Computed properties of CsIF (I4/mmm)

The starting structure is a calculated one, made by putting other elements into a structure from the Materials Project or the Crystallography Open Database and relaxing it with the learned potential PET-OMat.

Structure relaxed by r2SCAN in the program VASP. Relaxed separately: the hybrid HSE06 (VASP), PBEsol (Quantum ESPRESSO) and the machine-learned potential PET-MAD-S 1.6.

Computing times, on virtual CPUs of a shared Intel Xeon server
Method | k-points | One run
r2SCAN (VASP) | 6×6×6 | not given
PBEsol (Quantum ESPRESSO) | 6×6×6 | 2 min on 2 CPUs
r2SCAN+rVV10 (VASP) | 6×6×6 | not given
HSE06 (VASP) | 3×3×3 | not given
PBE0 (Quantum ESPRESSO) | 3×3×3 | 6.8 min on 16 CPUs
PET-MAD-S 1.6 | n/a | under 1 s on 1 CPU
One run is the wall time to compute the 6-atom cell from scratch, at fixed geometry with those k-points, plus any analysis of its bands, orbitals and charges, which differs between methods. Semilocal runs correct the energies, forces and stresses of HSE06 (VASP) for a coarse k-mesh, and a single run's time leaves them out.

Spin-orbit coupling is left out of the properties listed below, though the crystal holds I. The formation energy's elemental references include the I2 molecule. The HSE06 k-mesh is coarse, which can put its gap about 0.1 eV off.

The crystal is tetragonal (I4/mmm). Its primitive cell in extended XYZ format, in Å:
6
Lattice="0 -4.3958 0 -4.3958 0 0 2.1979 -2.1979 -10.6917" pbc="T T T"
F -2.198 -2.198 -3.996
F 0 -4.396 -6.696
I -2.198 -2.198 -1.377
I 0 -4.396 -9.315
Cs -2.198 -2.198 -6.914
Cs 0 -4.396 -3.777

Cs has 5 F at 2.92 to 3.12 Å.

At 0 K, PBEsol finds no imaginary vibration at the zone centre.

Property | r2SCAN | HSE06 | PBEsol | PET-MAD-S 1.6
Band gap (eV) | 2.14 | 3.05 | 1.85 | n/a
Formation energy (eV/atom) | −2.028 | −1.880 | −1.913 | −2.043
Volume per atom (Å³) | 34.43 | 35.13 | 33.11 | 34.38
Bulk modulus (GPa) | 19 | 18 | 18 | 18
Harmonic-mean electron mass (m_e) | 1.074 | n/a | 0.855 | n/a
Harmonic-mean hole mass (m_e) | 1.52 | n/a | 1.44 | n/a
Shear modulus (GPa) | 7 | 6 | 7 | 7

In r2SCAN the gap is indirect; the valence edge is mainly I p; the conduction edge is mainly I p.